Relaxed structures: MgZn7O8

One point defect at a time was put into MgZn7O8: Zn vacancy (site 1 of 7); Zn vacancy (site 3 of 7); Zn vacancy (site 6 of 7). The perfect cell has 32 atoms. Its lattice was held, and the atoms relaxed.

MgZn7O8 (Cm), relaxed in r2SCAN:
{"group": "Cm", "cell": {"a": 21.532, "b": 3.243, "c": 5.605, "beta": 105.09}, "sites": [["Mg", "2a", 0.3756, 0, 0.7071], ["O", "2a", 0.0294, 0.5, 0.8627], ["O", "2a", 0.0299, 0, 0.363], ["O", "2a", 0.1548, 0.5, 0.3215], ["O", "2a", 0.1548, 0, 0.8219], ["O", "2a", 0.28, 0.5, 0.1133], ["O", "2a", 0.2807, 0, 0.6136], ["O", "2a", 0.4046, 0.5, 0.573], ["O", "2a", 0.4046, 0, 0.0698], ["Zn", "2a", 0.1248, 0.5, 0.9579], ["Zn", "2a", 0.1251, 0, 0.4584], ["Zn", "2a", 0.2499, 0.5, 0.4174], ["Zn", "2a", 0.2501, 0, 0.9162], ["Zn", "2a", 0.3756, 0.5, 0.2103], ["Zn", "2a", 0.4997, 0.5, 0.6655], ["Zn", "2a", 0.4998, 0, 0.1677]]}

A neutral Zn vacancy (site 1 of 7) in MgZn7O8 (Cm), 32-atom cell, spin-polarized, relaxed in r2SCAN:
31
Lattice="1.4533 -3.2428 -5.4134 1.4533 3.2428 -5.4134 9.3131 -1.6214 5.4015" pbc="T T T"
Zn 4.9 0 -8.349
O 4.078 0 -6.656
Zn 6.893 0.001 -5.881
Mg 4.18 -1.626 -5.663
Mg 4.174 1.628 -5.664
O 6.103 -1.64 -5.126
Zn 1.223 -1.61 -4.478
Zn 1.217 1.616 -4.478
Zn 9.223 -1.616 -4.291
O 3.13 -1.616 -4.007
O 3.125 1.619 -4.007
O 11.125 -1.616 -3.938
Zn 6.226 -1.621 -3.172
Zn 6.234 1.62 -3.171
Zn 3.471 0.002 -2.935
O 8.144 -1.623 -2.645
O 5.401 -3.243 -2.445
O 5.395 -0.001 -2.426
Zn 0.5 0.006 -1.815
Zn 8.511 -3.237 -1.578
Zn 8.535 -0.014 -1.584
O 2.395 0.003 -1.297
O 10.354 -3.378 -0.994
O 10.373 0.132 -0.997
Zn 5.506 -0.001 -0.455
O 7.374 -3.244 0.046
O 7.415 -0.003 0.052
O 4.643 -1.602 0.285
Zn 7.749 -1.631 1.108
O 9.672 -1.621 1.633
O 6.688 -1.627 2.768

A neutral Zn vacancy (site 1 of 7) in MgZn7O8 (Cm), 32-atom cell, spin-polarized, relaxed in PBEsol:
31
Lattice="1.4511 -3.2402 -5.4054 1.4511 3.2402 -5.4054 9.3211 -1.6201 5.3996" pbc="T T T"
Zn 4.893 0.001 -8.34
O 4.116 0.002 -6.64
Zn 6.884 0.002 -5.873
Mg 4.175 -1.625 -5.656
Mg 4.169 1.629 -5.657
O 6.111 -1.643 -5.112
Zn 1.207 -1.623 -4.483
Zn 9.239 -1.613 -4.275
O 3.117 -1.615 -3.998
O 3.113 1.619 -3.997
O 11.121 -1.615 -3.908
Zn 6.233 -1.618 -3.161
Zn 6.241 1.617 -3.159
Zn 3.457 0.002 -2.934
O 8.142 -1.621 -2.636
O 5.407 -3.24 -2.444
O 5.388 0 -2.423
Zn 8.532 -3.234 -1.565
Zn 8.562 -0.018 -1.572
O 2.385 0.004 -1.303
O 10.363 -3.358 -0.997
O 10.387 0.116 -0.998
Zn 5.516 0 -0.452
O 7.368 -3.242 0.047
O 7.419 -0.004 0.055
O 4.654 -1.596 0.293
Zn 10.522 0.008 0.92
Zn 7.758 -1.632 1.111
O 9.675 -1.62 1.634
O 6.692 -1.629 2.77
Zn 9.803 -1.613 3.596

A neutral Zn vacancy (site 3 of 7) in MgZn7O8 (Cm), 32-atom cell, spin-polarized, relaxed in r2SCAN:
31
Lattice="1.4533 -3.2428 -5.4134 1.4533 3.2428 -5.4134 9.3131 -1.6214 5.4015" pbc="T T T"
Zn 4.895 0.008 -8.348
Zn 1.957 0.016 -7.222
O 3.848 0.007 -6.687
Zn 6.949 -0.002 -5.865
Mg 4.171 -1.621 -5.662
Mg 4.202 1.622 -5.645
O 6.099 -1.62 -5.148
Zn 1.229 1.623 -4.516
Zn 9.236 -1.613 -4.295
O 3.129 1.622 -3.999
O 3.318 -1.622 -3.933
O 11.077 -1.752 -3.727
Zn 6.192 -1.621 -3.178
Zn 6.229 1.622 -3.165
Zn 3.441 -0.007 -2.934
O 8.116 -1.623 -2.657
O 5.384 -3.255 -2.414
O 5.382 0.013 -2.416
Zn 0.5 -0.015 -1.809
Zn 8.523 -3.238 -1.576
Zn 8.488 -0.006 -1.595
O 2.393 -0.006 -1.274
O 10.43 -3.241 -1.236
O 10.414 0 -1.078
Zn 5.501 0.003 -0.45
O 7.416 -3.243 0.052
O 7.409 -0.001 0.053
O 4.654 -1.623 0.282
Zn 7.792 -1.632 1.114
O 9.63 -1.493 1.685
O 6.685 -1.621 2.761

A neutral Zn vacancy (site 3 of 7) in MgZn7O8 (Cm), 32-atom cell, spin-polarized, relaxed in PBEsol:
31
Lattice="1.4511 -3.2402 -5.4054 1.4511 3.2402 -5.4054 9.3211 -1.6201 5.3996" pbc="T T T"
Zn 4.887 0.01 -8.336
Zn 1.944 0.005 -7.223
O 3.838 0.007 -6.685
Zn 6.956 -0.001 -5.853
Mg 4.167 -1.62 -5.654
Mg 4.19 1.621 -5.639
O 6.11 -1.619 -5.14
Zn 1.209 1.623 -4.497
Zn 9.249 -1.612 -4.279
O 3.117 1.622 -3.986
O 3.351 -1.62 -3.914
O 11.078 -1.735 -3.726
Zn 6.184 -1.62 -3.172
Zn 6.237 1.621 -3.155
Zn 3.434 -0.009 -2.93
O 8.109 -1.622 -2.65
O 5.389 -3.257 -2.406
O 5.387 0.017 -2.407
Zn 0.49 -0.002 -1.816
Zn 8.543 -3.234 -1.564
Zn 8.5 -0.008 -1.587
O 2.385 -0.005 -1.279
O 10.43 -3.238 -1.215
O 10.421 0 -1.07
Zn 5.509 0.001 -0.445
O 7.416 -3.241 0.056
O 7.412 -0.004 0.057
O 4.657 -1.621 0.285
Zn 7.814 -1.634 1.121
O 9.639 -1.506 1.679
O 6.69 -1.621 2.761

A neutral Zn vacancy (site 6 of 7) in MgZn7O8 (Cm), 32-atom cell, spin-polarized, relaxed in r2SCAN:
31
Lattice="1.4533 -3.2428 -5.4134 1.4533 3.2428 -5.4134 9.3131 -1.6214 5.4015" pbc="T T T"
Zn 4.889 0 -8.351
O 3.846 0 -6.686
Zn 6.971 -0.009 -5.857
Mg 4.186 -1.62 -5.656
Mg 4.192 1.62 -5.655
O 6.1 -1.621 -5.133
O 3.125 -1.612 -4.008
O 3.122 1.612 -4.009
O 11.291 -1.621 -3.746
Zn 6.247 -1.624 -3.17
Zn 6.216 1.625 -3.168
Zn 3.462 0 -2.934
O 8.067 -1.624 -2.509
O 5.366 -3.242 -2.428
O 5.381 0.001 -2.422
Zn 11.24 -1.621 -1.842
Zn 0.5 -0.001 -1.809
Zn 8.519 -3.254 -1.589
Zn 8.517 0.009 -1.592
O 2.401 0.001 -1.279
O 10.426 -3.245 -1.075
O 10.424 0.002 -1.076
Zn 5.523 0.011 -0.438
O 7.402 -3.111 -0.028
O 7.407 -0.132 -0.026
O 4.643 -1.62 0.28
Zn 10.501 -3.254 0.897
Zn 10.499 0.011 0.896
Zn 7.776 -1.623 1.131
O 9.685 -1.622 1.631
O 6.693 -1.622 2.766

A neutral Zn vacancy (site 6 of 7) in MgZn7O8 (Cm), 32-atom cell, spin-polarized, relaxed in PBEsol:
31
Lattice="1.4511 -3.2402 -5.4054 1.4511 3.2402 -5.4054 9.3211 -1.6201 5.3996" pbc="T T T"
Zn 4.886 0 -8.338
O 3.84 0 -6.68
Zn 6.99 -0.011 -5.84
Mg 4.187 -1.619 -5.647
Mg 4.196 1.619 -5.646
O 6.102 -1.62 -5.122
O 3.118 -1.609 -3.997
O 3.118 1.608 -3.999
O 11.307 -1.621 -3.734
Zn 6.267 -1.623 -3.159
Zn 6.225 1.624 -3.156
Zn 3.466 0 -2.926
O 8.077 -1.622 -2.517
O 5.364 -3.239 -2.422
O 5.382 0.001 -2.415
Zn 11.244 -1.62 -1.837
Zn 0.491 -0.001 -1.81
Zn 8.507 -3.239 -1.579
Zn 8.505 -0.003 -1.582
O 2.39 0 -1.286
O 10.426 -3.241 -1.069
O 10.424 0 -1.07
Zn 5.545 0.014 -0.426
O 7.407 -3.125 -0.014
O 7.413 -0.115 -0.011
O 4.653 -1.617 0.285
Zn 10.503 -3.254 0.903
Zn 10.503 0.012 0.902
Zn 7.767 -1.622 1.115
O 9.684 -1.621 1.629
O 6.703 -1.62 2.769
